Relaxed structures: USSe

A uniaxial stress strained USSe along [100]. Positive strain is tensile. Indices refer to the conventional cell of the ordered crystal (Pnma). The atoms and the rest of the lattice relaxed, so that the only stress is the imposed one.

USSe (Pnma), spin-polarized, relaxed in PBEsol:
{"group": "Pnma", "cell": {"a": 7.173, "b": 4.002, "c": 8.534}, "sites": [["S", "4c", 0.1464, 0.75, 0.0707], ["Se", "4c", 0.0294, 0.75, 0.6641], ["U", "4c", 0.226, 0.25, 0.872]]}

USSe (Pnma), spin-polarized, relaxed in rVV10:
{"group": "Pnma", "cell": {"a": 7.459, "b": 4.167, "c": 8.775}, "sites": [["S", "4c", 0.1452, 0.75, 0.0689], ["Se", "4c", 0.0301, 0.75, 0.6643], ["U", "4c", 0.2285, 0.25, 0.8741]]}

USSe (Pnma), spin-polarized, relaxed in r2SCAN:
{"group": "Pnma", "cell": {"a": 7.384, "b": 4.184, "c": 8.664}, "sites": [["S", "4c", 0.1436, 0.75, 0.068], ["Se", "4c", 0.0302, 0.75, 0.665], ["U", "4c", 0.2309, 0.25, 0.8755]]}

USSe (Pnma), spin-polarized, relaxed in HSE06:
{"group": "Pnma", "cell": {"a": 7.326, "b": 4.186, "c": 8.629}, "sites": [["S", "4c", 0.1429, 0.75, 0.0711], ["Se", "4c", 0.0333, 0.75, 0.6614], ["U", "4c", 0.2271, 0.25, 0.875]]}

USSe (Pnma), +0.5% uniaxial strain along [100], spin-polarized, relaxed in PBEsol:
{"group": "Pnma", "cell": {"a": 7.208, "b": 3.992, "c": 8.526}, "sites": [["S", "4c", 0.1457, 0.75, 0.0707], ["Se", "4c", 0.0294, 0.75, 0.6636], ["U", "4c", 0.2259, 0.25, 0.8716]]}

USSe (Pnma), +0.5% uniaxial strain along [100], spin-polarized, relaxed in rVV10:
{"group": "Pnma", "cell": {"a": 7.499, "b": 4.159, "c": 8.764}, "sites": [["S", "4c", 0.1447, 0.75, 0.0687], ["Se", "4c", 0.0302, 0.75, 0.6639], ["U", "4c", 0.2283, 0.25, 0.8736]]}

USSe (Pnma), +0.5% uniaxial strain along [100], spin-polarized, relaxed in r2SCAN:
{"group": "Pnma", "cell": {"a": 7.423, "b": 4.176, "c": 8.653}, "sites": [["S", "4c", 0.1431, 0.75, 0.0679], ["Se", "4c", 0.0305, 0.75, 0.6646], ["U", "4c", 0.2306, 0.25, 0.875]]}

USSe (Pnma), +0.5% uniaxial strain along [100], spin-polarized, relaxed in HSE06:
{"group": "Pnma", "cell": {"a": 7.361, "b": 4.178, "c": 8.622}, "sites": [["S", "4c", 0.1425, 0.75, 0.0713], ["Se", "4c", 0.0333, 0.75, 0.6608], ["U", "4c", 0.2265, 0.25, 0.8746]]}

USSe (Pnma), +1% uniaxial strain along [100], spin-polarized, relaxed in PBEsol:
{"group": "Pnma", "cell": {"a": 7.244, "b": 3.984, "c": 8.516}, "sites": [["S", "4c", 0.145, 0.75, 0.0706], ["Se", "4c", 0.0294, 0.75, 0.6631], ["U", "4c", 0.2259, 0.25, 0.8711]]}

USSe (Pnma), +1% uniaxial strain along [100], spin-polarized, relaxed in rVV10:
{"group": "Pnma", "cell": {"a": 7.536, "b": 4.152, "c": 8.752}, "sites": [["S", "4c", 0.1442, 0.75, 0.0686], ["Se", "4c", 0.0303, 0.75, 0.6636], ["U", "4c", 0.2282, 0.25, 0.8732]]}

USSe (Pnma), +1% uniaxial strain along [100], spin-polarized, relaxed in r2SCAN:
{"group": "Pnma", "cell": {"a": 7.46, "b": 4.169, "c": 8.642}, "sites": [["S", "4c", 0.1427, 0.75, 0.0677], ["Se", "4c", 0.0308, 0.75, 0.6643], ["U", "4c", 0.2303, 0.25, 0.8746]]}

USSe (Pnma), +1% uniaxial strain along [100], spin-polarized, relaxed in HSE06:
{"group": "Pnma", "cell": {"a": 7.398, "b": 4.17, "c": 8.614}, "sites": [["S", "4c", 0.142, 0.75, 0.0714], ["Se", "4c", 0.0335, 0.75, 0.6604], ["U", "4c", 0.2261, 0.25, 0.8743]]}

USSe (Pnma), +1.5% uniaxial strain along [100], spin-polarized, relaxed in PBEsol:
{"group": "Pnma", "cell": {"a": 7.28, "b": 3.976, "c": 8.505}, "sites": [["S", "4c", 0.1442, 0.75, 0.0705], ["Se", "4c", 0.0294, 0.75, 0.6627], ["U", "4c", 0.226, 0.25, 0.8707]]}

USSe (Pnma), +1.5% uniaxial strain along [100], spin-polarized, relaxed in rVV10:
{"group": "Pnma", "cell": {"a": 7.573, "b": 4.145, "c": 8.741}, "sites": [["S", "4c", 0.1437, 0.75, 0.0684], ["Se", "4c", 0.0305, 0.75, 0.6632], ["U", "4c", 0.2281, 0.25, 0.8728]]}

USSe (Pnma), +1.5% uniaxial strain along [100], spin-polarized, relaxed in r2SCAN:
{"group": "Pnma", "cell": {"a": 7.497, "b": 4.162, "c": 8.63}, "sites": [["S", "4c", 0.1423, 0.75, 0.0676], ["Se", "4c", 0.0311, 0.75, 0.664], ["U", "4c", 0.2301, 0.25, 0.8742]]}

USSe (Pnma), +1.5% uniaxial strain along [100], spin-polarized, relaxed in HSE06:
{"group": "Pnma", "cell": {"a": 7.434, "b": 4.166, "c": 8.597}, "sites": [["S", "4c", 0.1413, 0.75, 0.071], ["Se", "4c", 0.034, 0.75, 0.6604], ["U", "4c", 0.2264, 0.25, 0.8738]]}

USSe (Pnma), +1.5% uniaxial strain along [100], other dimensions held, spin-polarized, relaxed in PBEsol:
{"group": "Pnma", "cell": {"a": 7.28, "b": 4.002, "c": 8.534}, "sites": [["S", "4c", 0.1448, 0.75, 0.0703], ["Se", "4c", 0.0293, 0.75, 0.663], ["U", "4c", 0.2257, 0.25, 0.8712]]}

USSe (Pnma), +1.5% uniaxial strain along [100], other dimensions held, spin-polarized, relaxed in rVV10:
{"group": "Pnma", "cell": {"a": 7.573, "b": 4.166, "c": 8.775}, "sites": [["S", "4c", 0.1442, 0.75, 0.0685], ["Se", "4c", 0.0303, 0.75, 0.6634], ["U", "4c", 0.2277, 0.25, 0.8734]]}

USSe (Pnma), +1.5% uniaxial strain along [100], other dimensions held, spin-polarized, relaxed in r2SCAN:
{"group": "Pnma", "cell": {"a": 7.497, "b": 4.183, "c": 8.663}, "sites": [["S", "4c", 0.1426, 0.75, 0.0676], ["Se", "4c", 0.0309, 0.75, 0.6642], ["U", "4c", 0.2299, 0.25, 0.8747]]}

USSe (Pnma), +1.5% uniaxial strain along [100], other dimensions held, spin-polarized, relaxed in HSE06:
{"group": "Pnma", "cell": {"a": 7.434, "b": 4.187, "c": 8.628}, "sites": [["S", "4c", 0.1415, 0.75, 0.0714], ["Se", "4c", 0.0338, 0.75, 0.6602], ["U", "4c", 0.226, 0.25, 0.8744]]}
